Relaxed structures: SrGe2

In SrGe2, every Sr atom was replaced by Na or Ca. Each began in the structure of SrGe2, and the atoms and the lattice relaxed within its symmetry.

SrGe2 (P-3m1), relaxed in PBE (GPAW):
{"group": "P-3m1", "cell": {"a": 4.171, "c": 5.197}, "sites": [["Ge", "2d", "1/3", "2/3", 0.5967], ["Sr", "1a", 0, 0, 0]]}

CaGe2 (P-3m1), relaxed in PBE (GPAW):
{"group": "P-3m1", "cell": {"a": 4.059, "c": 4.988}, "sites": [["Ca", "1a", 0, 0, 0], ["Ge", "2d", "1/3", "2/3", 0.6058]]}

NaGe2 (P-3m1), held on the lattice of SrGe2, relaxed in PBE (GPAW):
{"group": "P-3m1", "cell": {"a": 4.178, "c": 5.17}, "sites": [["Ge", "2d", "1/3", "2/3", 0.5841], ["Na", "1a", 0, 0, 0]]}
